Relaxed structures: HfSnS2Se2

A uniaxial stress strained a sheet of HfSnS2Se2 in its plane, at right angles to a shortest lattice vector. Positive strain is tensile. The atoms and the rest of the lattice relaxed, so that the only stress is the imposed one.

A sheet of HfSnS2Se2, -3% uniaxial strain in its plane, at right angles to a shortest lattice vector, relaxed in PBE (GPAW):
6
Lattice="6.409 0 0 0 3.7621 0 0 0 16.0748" pbc="T T F"
S 4.204 0 6.546
S 1.08 1.881 6.478
Hf 6.397 0 7.762
Sn 3.234 1.881 8.118
Se 5.491 1.881 9.544
Se 2.025 0 9.617

A sheet of HfSnS2Se2, -1.5% uniaxial strain in its plane, at right angles to a shortest lattice vector, relaxed in PBE (GPAW):
6
Lattice="6.5081 0 0 0 3.7302 0 0 0 16.0748" pbc="T T F"
S 1.097 1.865 6.482
S 4.275 0 6.554
Hf 6.497 0 7.752
Sn 3.307 1.865 8.13
Se 2.038 0 9.598
Se 5.565 1.865 9.55

A sheet of HfSnS2Se2, +1.5% uniaxial strain in its plane, at right angles to a shortest lattice vector, relaxed in PBE (GPAW) (doubtful):
6
Lattice="6.7063 0 0 0 3.7055 0 0 0 16.0748" pbc="T T F"
S 1.096 1.853 6.488
S 4.409 0 6.578
Hf 6.691 0 7.737
Sn 3.449 1.853 8.155
Se 5.732 1.853 9.549
Se 2.095 0 9.559

A sheet of HfSnS2Se2, +3% uniaxial strain in its plane, at right angles to a shortest lattice vector, relaxed in PBE (GPAW) (doubtful):
6
Lattice="6.8054 0 0 0 3.695 0 0 0 16.0748" pbc="T T F"
S 1.045 1.847 6.457
S 4.466 0 6.603
Hf 6.792 0 7.714
Sn 3.559 1.847 8.201
Se 2.12 0 9.527
Se 5.835 1.847 9.563

A sheet of HfSnS2Se2, +3% uniaxial strain in its plane, at right angles to a shortest lattice vector, other dimensions held, relaxed in PBE (GPAW) (doubtful):
6
Lattice="6.8054 0 0 0 3.7173 0 0 0 16.0748" pbc="T T F"
S 1.044 1.859 6.465
S 4.467 0 6.607
Hf 6.793 0 7.714
Sn 3.556 1.859 8.199
Se 2.122 0 9.524
Se 5.836 1.859 9.558
